Relaxed structures: Cu2CdSiTe4

In Cu2CdSiTe4, one Cd atom in 4 was replaced by Ru, Hf or Ir. All runs used one cell of 32 atoms, in which the atoms and the lattice relaxed.

Ru substituting for Cd in Cu2CdSiTe4 (I-42m), 1 in 4, spin-polarized, relaxed in r2SCAN:
{"group": "I-4m2", "cell": {"a": 8.654, "c": 23.47}, "sites": [["Cd", "2b", 0, 0, 0.5], ["Cd", "2c", 0, 0.5, 0.25], ["Cd", "2d", 0, 0.5, 0.75], ["Cu", "16j", 0.2426, 0.2471, 0.1227], ["Ru", "2a", 0, 0, 0], ["Si", "4e", 0, 0, 0.2532], ["Si", "4f", 0, 0.5, 0.5002], ["Te", "8i", 0, 0.2274, 0.8161], ["Te", "8i", 0, 0.2352, 0.3206], ["Te", "8i", 0, 0.2491, 0.0601], ["Te", "8i", 0, 0.2709, 0.5681]]}

Ru substituting for Cd in Cu2CdSiTe4 (I-42m), 1 in 4, spin-polarized, relaxed in PBEsol (doubtful):
{"group": "I-4m2", "cell": {"a": 8.58, "c": 23.278}, "sites": [["Cd", "2b", 0, 0, 0.5], ["Cd", "2c", 0, 0.5, 0.25], ["Cd", "2d", 0, 0.5, 0.75], ["Cu", "16j", 0.2432, 0.2469, 0.1228], ["Ru", "2a", 0, 0, 0], ["Si", "4e", 0, 0, 0.2533], ["Si", "4f", 0, 0.5, 0.0008], ["Te", "8i", 0, 0.2291, 0.8168], ["Te", "8i", 0, 0.2372, 0.3213], ["Te", "8i", 0, 0.2455, 0.0605], ["Te", "8i", 0, 0.2699, 0.5683]]}

Hf substituting for Cd in Cu2CdSiTe4 (I-42m), 1 in 4, spin-polarized, relaxed in r2SCAN:
{"group": "I-4m2", "cell": {"a": 8.716, "c": 23.756}, "sites": [["Cd", "2b", 0, 0, 0.5], ["Cd", "2c", 0, 0.5, 0.25], ["Cd", "2d", 0, 0.5, 0.75], ["Cu", "16j", 0.2469, 0.2514, 0.8742], ["Hf", "2a", 0, 0, 0], ["Si", "4e", 0, 0, 0.2521], ["Si", "4f", 0, 0.5, 0.5002], ["Te", "8i", 0, 0.2286, 0.8152], ["Te", "8i", 0, 0.2326, 0.3184], ["Te", "8i", 0, 0.257, 0.0671], ["Te", "8i", 0, 0.2697, 0.5681]]}

Hf substituting for Cd in Cu2CdSiTe4 (I-42m), 1 in 4, spin-polarized, relaxed in PBEsol:
{"group": "I-4m2", "cell": {"a": 8.643, "c": 23.525}, "sites": [["Cd", "2b", 0, 0, 0.5], ["Cd", "2c", 0, 0.5, 0.25], ["Cd", "2d", 0, 0.5, 0.75], ["Cu", "16j", 0.247, 0.2514, 0.8742], ["Hf", "2a", 0, 0, 0], ["Si", "4e", 0, 0, 0.2522], ["Si", "4f", 0, 0.5, 0], ["Te", "8i", 0, 0.2301, 0.8159], ["Te", "8i", 0, 0.2345, 0.3191], ["Te", "8i", 0, 0.2565, 0.0679], ["Te", "8i", 0, 0.2683, 0.5686]]}

Ir substituting for Cd in Cu2CdSiTe4 (I-42m), 1 in 4, relaxed in r2SCAN:
{"group": "I-4m2", "cell": {"a": 8.669, "c": 23.37}, "sites": [["Cd", "2b", 0, 0, 0.5], ["Cd", "2c", 0, 0.5, 0.25], ["Cd", "2d", 0, 0.5, 0.75], ["Cu", "16j", 0.2413, 0.2474, 0.1223], ["Ir", "2a", 0, 0, 0], ["Si", "4e", 0, 0, 0.2531], ["Si", "4f", 0, 0.5, 0.5008], ["Te", "8i", 0, 0.2271, 0.8165], ["Te", "8i", 0, 0.2354, 0.3207], ["Te", "8i", 0, 0.2505, 0.0588], ["Te", "8i", 0, 0.2704, 0.5684]]}

Ir substituting for Cd in Cu2CdSiTe4 (I-42m), 1 in 4, relaxed in PBEsol:
{"group": "I-4m2", "cell": {"a": 8.585, "c": 23.239}, "sites": [["Cd", "2b", 0, 0, 0.5], ["Cd", "2c", 0, 0.5, 0.25], ["Cd", "2d", 0, 0.5, 0.75], ["Cu", "16j", 0.2424, 0.2472, 0.1226], ["Ir", "2a", 0, 0, 0], ["Si", "4e", 0, 0, 0.2531], ["Si", "4f", 0, 0.5, 0.5001], ["Te", "8i", 0, 0.229, 0.8171], ["Te", "8i", 0, 0.2369, 0.3213], ["Te", "8i", 0, 0.2483, 0.0602], ["Te", "8i", 0, 0.2692, 0.5686]]}
